Relaxed structures: ScTaO4

The crystal structure of ScTaO4 was changed from P-4m2 to P2/c or C2/c. The composition was held, and the atoms and the lattice relaxed within each structure's symmetry.

ScTaO4 (P-4m2), unstable to distortion according to a learned potential, relaxed in r2SCAN (VASP):
{"group": "P-4m2", "cell": {"a": 3.497, "c": 5.189}, "sites": [["O", "2g", 0, 0.5, 0.2914], ["O", "2g", 0, 0.5, 0.8219], ["Sc", "1c", 0.5, 0.5, 0.5], ["Ta", "1a", 0, 0, 0]]}

ScTaO4 (C2/c), relaxed in r2SCAN (VASP):
{"group": "C2/c", "cell": {"a": 6.779, "b": 10.616, "c": 4.944, "beta": 131.68}, "sites": [["O", "8f", 0.1748, 0.2129, 0.669], ["O", "8f", 0.2489, 0.033, 0.2361], ["Sc", "4e", 0, 0.3664, 0.25], ["Ta", "4e", 0, 0.1046, 0.75]]}
